Relaxed structures: InGaAl2N4

Biaxial strain was applied to InGaAl2N4 in the (001) plane. Positive strain is tensile. Indices refer to the conventional cell of the ordered crystal (Amm2). On the tetragonal axes of the simpler crystal in which Ga and In aren't told apart, (001) is of the type {001}. The atoms and the rest of the lattice relaxed, so that the only stress is the imposed one.

InGaAl2N4 (Amm2), -0.5% biaxial strain in the (001) plane, relaxed in r2SCAN (VASP):
{"group": "Amm2", "cell": {"a": 3.204, "b": 6.425, "c": 9.189}, "sites": [["Al", "4e", 0.5, 0.2479, 0.7503], ["Ga", "2a", 0, 0, 0.9986], ["In", "2a", 0, 0, 0.4998], ["N", "2b", 0.5, 0, 0.1307], ["N", "2b", 0.5, 0, 0.646], ["N", "4d", 0, 0.2367, 0.8622]]}

InGaAl2N4 (Amm2), -0.5% biaxial strain in the (001) plane, relaxed in PBEsol (Quantum ESPRESSO):
{"group": "Amm2", "cell": {"a": 3.205, "b": 6.428, "c": 9.168}, "sites": [["Al", "4e", 0.5, 0.2484, 0.7502], ["Ga", "2a", 0, 0, 0.9987], ["In", "2a", 0, 0, 0.4998], ["N", "2b", 0.5, 0, 0.1301], ["N", "2b", 0.5, 0, 0.6452], ["N", "4d", 0, 0.2369, 0.8629]]}

InGaAl2N4 (Amm2), -1% biaxial strain in the (001) plane, relaxed in r2SCAN (VASP):
{"group": "Amm2", "cell": {"a": 3.188, "b": 6.393, "c": 9.24}, "sites": [["Al", "4e", 0.5, 0.2481, 0.7503], ["Ga", "2a", 0, 0, 0.9984], ["In", "2a", 0, 0, 0.5], ["N", "2b", 0.5, 0, 0.1305], ["N", "2b", 0.5, 0, 0.6461], ["N", "4d", 0, 0.2369, 0.8622]]}

InGaAl2N4 (Amm2), -1% biaxial strain in the (001) plane, relaxed in PBEsol (Quantum ESPRESSO):
{"group": "Amm2", "cell": {"a": 3.189, "b": 6.396, "c": 9.221}, "sites": [["Al", "4e", 0.5, 0.2486, 0.7502], ["Ga", "2a", 0, 0, 0.9986], ["In", "2a", 0, 0, 0.5], ["N", "2b", 0.5, 0, 0.1298], ["N", "2b", 0.5, 0, 0.6452], ["N", "4d", 0, 0.237, 0.863]]}

InGaAl2N4 (Amm2), -1.5% biaxial strain in the (001) plane, relaxed in r2SCAN (VASP):
{"group": "Amm2", "cell": {"a": 3.172, "b": 6.361, "c": 9.29}, "sites": [["Al", "4e", 0.5, 0.2483, 0.7503], ["Ga", "2a", 0, 0, 0.9983], ["In", "2a", 0, 0, 0.5002], ["N", "2b", 0.5, 0, 0.1302], ["N", "2b", 0.5, 0, 0.6461], ["N", "4d", 0, 0.2371, 0.8623]]}

InGaAl2N4 (Amm2), -1.5% biaxial strain in the (001) plane, relaxed in PBEsol (Quantum ESPRESSO):
{"group": "Amm2", "cell": {"a": 3.173, "b": 6.364, "c": 9.272}, "sites": [["Al", "4e", 0.5, 0.2488, 0.7502], ["Ga", "2a", 0, 0, 0.9985], ["In", "2a", 0, 0, 0.5001], ["N", "2b", 0.5, 0, 0.1296], ["N", "2b", 0.5, 0, 0.6452], ["N", "4d", 0, 0.2372, 0.8631]]}

InGaAl2N4 (Amm2), -1.5% biaxial strain in the (001) plane, other dimensions held, relaxed in r2SCAN (VASP):
{"group": "Amm2", "cell": {"a": 3.172, "b": 6.361, "c": 9.138}, "sites": [["Al", "4e", 0.5, 0.2484, 0.7502], ["Ga", "2a", 0, 0, 0.9985], ["In", "2a", 0, 0, 0.4999], ["N", "2b", 0.5, 0, 0.1306], ["N", "2b", 0.5, 0, 0.6463], ["N", "4d", 0, 0.2367, 0.8621]]}

InGaAl2N4 (Amm2), -1.5% biaxial strain in the (001) plane, other dimensions held, relaxed in PBEsol (Quantum ESPRESSO):
{"group": "Amm2", "cell": {"a": 3.173, "b": 6.364, "c": 9.114}, "sites": [["Al", "4e", 0.5, 0.2489, 0.7502], ["Ga", "2a", 0, 0, 0.9987], ["In", "2a", 0, 0, 0.4997], ["N", "2b", 0.5, 0, 0.13], ["N", "2b", 0.5, 0, 0.6454], ["N", "4d", 0, 0.2367, 0.8629]]}
